Crystal record: SrRu2Mn2O9 (Cmcm)

The starting structure is that of BaBi2Nb2O9 (Cmc21), with Bi replaced by Mn, Nb replaced by Ru, and Ba replaced by Sr.

Method
VASP relaxed the atoms and the lattice in PBE+U, with PBE PAW potentials (O, Mn_pv, Sr_sv, Ru_pv), a 520 eV cutoff, Gaussian smearing of 0.05 eV, U = 3.9 eV on Mn d and 4×4×4 k-points along the computed cell's own vectors. r2SCAN was run once at that geometry, with no U, from the same starting spins. The spins are collinear and spin–orbit coupling is left out, so no moment has an orbital part. An atom's moment is the part within a sphere round it, so the atoms' moments needn't add up to the cell's. In a test, such moments on V to Ni lay typically 0.2 to 0.4 μB from measured ordered moments. In a test, a search of spin orders like the one below ended with antiparallel spins for three in four known antiferromagnets, and with parallel ones for seven in eight ferromagnets.

Computing times, on virtual CPUs of a shared Intel Xeon server
Method | k-points | Work | Runs | Total CPU time
PBE+U (VASP) | 4×4×4 | 1 cell of 28 atoms, relaxed | 12 | 28 h
r2SCAN (VASP) | 4×4×4 | 1 cell of 28 atoms, fixed geometry | 1 | 2.5 h
A total includes any relaxation, mostly from another method's geometry, and further runs for band edges, spin states, other properties or references, whose cells and meshes can differ.

The atoms moved far, or the cell changed much in shape, as it relaxed. So its bonds may not be those of the starting structure. The relaxed crystal lies within 0.1 Å of the higher symmetry I4/mmm. In a test of crystals so near a higher symmetry, about one in twenty had stopped over 1 meV per atom short of its minimum. In a metal, r2SCAN tends to overstate moments. The PBE+U formation energy is against the pure elements, each relaxed by the same method but with no U on Mn. It includes the fitted corrections of Wang et al. (2021) that the Materials Project uses: −0.687 eV for each O and −1.668 eV for each Mn. In a test on known compounds, such values lay typically 0.05 eV per atom from measured enthalpies, and over 0.18 in one case of ten. It doesn't show whether the crystal is stable against other compounds.

Structure
The crystal is orthorhombic (Cmcm). Its 28-atom cell in fractional coordinates:
a, b, c = 5.441, 5.441, 13.429 Å; α, β, γ = 90°, 101.69°, 90°
O 0.2495 0.0866 0.4991
O 0.5715 0.0866 0.1429
O 0.406 0.3366 0.2975
O 0.5715 0.5866 0.1429
O 0.9266 0.0866 0.8532
O 0.0734 0.0866 0.1468
O 0.8915 0.8366 0.2975
O 0.594 0.8366 0.7025
O 0.9266 0.5866 0.8532
O 0.0734 0.5866 0.1468
O 0.4285 0.0866 0.8571
O 0.4285 0.5866 0.8571
O 0.7505 0.5866 0.5009
O 0.7505 0.0866 0.5009
O 0.2495 0.5866 0.4991
O 0.1085 0.3366 0.7025
O 0.7565 0.8366 0
O 0.2435 0.3366 0
Mn 0.0281 0.3366 0.5548
Mn 0.5267 0.8366 0.5548
Mn 0.9719 0.8366 0.4452
Mn 0.4733 0.3366 0.4452
Sr 0.7505 0.3366 0
Sr 0.2495 0.8366 0
Ru 0.1702 0.3366 0.8401
Ru 0.6699 0.8366 0.8401
Ru 0.3301 0.3366 0.1599
Ru 0.8298 0.8366 0.1599

Spin moments in μB, in the same order of atoms:
PBE+U: −0.11 −0.06 −0.36 −0.06 −0.07 −0.07 −0.36 −0.36 −0.07 −0.07 −0.06 −0.06 −0.11 −0.11 −0.11 −0.36 −0.13 −0.13 4.25 4.25 4.25 4.25 −0.01 −0.01 −1.01 −1.01 −1.01 −1.01
r2SCAN: −0.04 0.16 0.35 0.16 0.17 0.17 0.35 0.35 0.17 0.17 0.16 0.16 −0.04 −0.04 −0.04 0.35 0.14 0.14 4.06 4.06 4.06 4.06 0.01 0.01 1.55 1.55 1.55 1.55

Results
Net spin moment of the 28-atom cell: PBE+U gives 10.19 μB, r2SCAN gives 26.74 μB
Formation energy: PBE+U gives −1.838 eV/atom
Volume: PBE+U gives 13.90 Å³ per atom

In PBE+U the state given has antiparallel spins that don't cancel, and no gap or one of under 0.1 eV. Its spins started with sizes of 5 μB on Mn and 2 μB on Ru. The crystal was first relaxed from a start with parallel spins, and two other patterns of signs were then tried at that geometry. The first state is the one given. The nearest other had antiparallel spins that cancel, and lay 39 meV per atom of Mn or Ru above it. An order that wasn't tried may lie lower. The relaxation kept the symmetry of the atoms and their starting spins. Any distortions of under 0.02 Å were then averaged out. The crystal started in the space group Cmc21 and ended in Cmcm. r2SCAN reached another spin state than PBE+U did.